Computed properties of La2AlIn3Te6 (Cm)

La2AlIn3Te6 was derived from ScInTe2 (R3m) by replacing Sc by La, then replacing 33.3% of the La by Al in an ordered pattern.

Method
Our DFT code relaxed the cell in PBEsol, with our DFT code's soft PAW datasets, plane waves to 420 eV, Gaussian smearing of 0.1 eV. A copy was also relaxed with the machine-learned potential PET-OMat-S.

Computing times, on virtual CPUs of a shared AMD EPYC server
Method | k-points | One run
PBEsol (our DFT code) | 5×5×4 | 2.3 min on 1 CPU
HSEsol (our DFT code) | 5×5×4 | 1.9 min on 8 CPUs
HSE06 (VASP) | 6×6×4 | not given
PET-OMat-S | n/a | under 1 s on 1 CPU
One run is the wall time to compute the 12-atom cell from scratch, at fixed geometry with those k-points, plus any analysis of its bands, orbitals and charges, which differs between methods. HSE06 (VASP) takes its exact exchange from every second k-point along each axis.

Structure
The crystal is monoclinic, Cm (No. 8), with a = 7.808 Å, b = 13.508 Å, c = 7.909 Å, β = 109.7°. Its sites are Al 2a (0.009, 0, 0.015); La 4b (0.492, 0.1682, 0.976); In 2a (0.814, 0, 0.482), 4b (0.335, 0.1703, 0.492); Te 4b (0.073, 0.1430, 0.783), 2a (0.643, 0, 0.795), 4b (0.425, 0.3413, 0.229), 2a (0.378, 0, 0.227). Al has 6 Te at 2.80 to 2.94 Å.

Properties
Formation energy (eV/atom): PBEsol gives −0.698, PET-OMat-S gives −0.761
Volume per atom (Å³): PBEsol gives 32.71, PET-OMat-S gives 35.52
Bulk modulus (GPa): PBEsol gives 32
Shear modulus (GPa): PBEsol gives 13
Debye temperature from elasticity (K): PBEsol gives 154

It has no band gap in PBEsol. It has none in HSE06 either. r2SCAN in the program VASP has no result, as its relaxation didn't settle in 14 steps.

Stability
At 0 K, PBEsol finds no imaginary vibration at the zone centre, though PET-OMat-S finds a vibration that is very soft or unstable.